Computed properties of ScTi4Al5 (P4/mmm)

ScTi4Al5 was modelled from ScTi4In5 (P4/mmm) by replacing In by Al.

We optimised the atoms and lattice with plane-wave PBEsol in VASP, keeping the symmetry. We then ran r2SCAN (GPAW) and MS0 (VASP) on the result. For comparison we relaxed it with the machine-learned potential PET-OMat-S.

Computing times, on virtual CPUs of a shared Intel Xeon server
Method | k-points | One run
PBEsol (VASP) | 10×10×2 | not given
r2SCAN (GPAW) | 10×10×2 | 5.5 min on 8 CPUs
MS0 (VASP) | 10×10×2 | not given
PET-OMat-S | n/a | under 1 s on 1 CPU
PBEsol+DMFT (w2dynamics) | 12×12×2 | not given
One run is the wall time to compute the 10-atom cell from scratch, at fixed geometry with those k-points, plus any analysis of its bands, orbitals and charges, which differs between methods. DMFT's k-points and times are for primitive cells, which can have fewer atoms, and one run covers its bands and all the iterations of its loop.

MS0 is the first meta-GGA “made simple”. The density of states is a broadened average over interpolated bands, and can be 20% or more from the value at the Fermi level itself. The spins were started parallel, and another order may lie lower.

Property | Method and value
Formation energy (eV/atom) | PBEsol gives −0.408, PET-OMat-S gives −0.407
Spin moment per atom (μB) | PBEsol gives 0.03, r2SCAN gives 0.03, MS0 gives 0.04
Volume per atom (Å³) | PBEsol gives 16.33, PET-OMat-S gives 16.79
Bulk modulus (GPa) | PET-OMat-S gives 102
Density of states at E_F (states/eV per atom) | PBEsol gives 0.89, r2SCAN gives 0.77, MS0 gives 0.72

It has no band gap in PBEsol, and the states at the Fermi level are mainly Ti d. Dynamical mean-field theory (PBEsol+DMFT in w2dynamics; U = 3.7 eV and J = 0.57 eV on Ti d) describes the paramagnet at 600 K. Such results depend on U and J. The paramagnet is a Fermi liquid. It has a mass enhancement of 1.2 and no large unscreened d moment.

At 0 K, PET-OMat-S finds no imaginary vibration in a supercell of 40 atoms.

The crystal is tetragonal, P4/mmm (No. 123), with a = 2.834 Å, c = 20.332 Å. Its sites are Sc 1a (0, 0, 0); Ti 2g (0, 0, 0.2068), 2g (0, 0, 0.4019); Al 1d (1/2, 1/2, 1/2), 2h (1/2, 1/2, 0.1089), 2h (1/2, 1/2, 0.3044).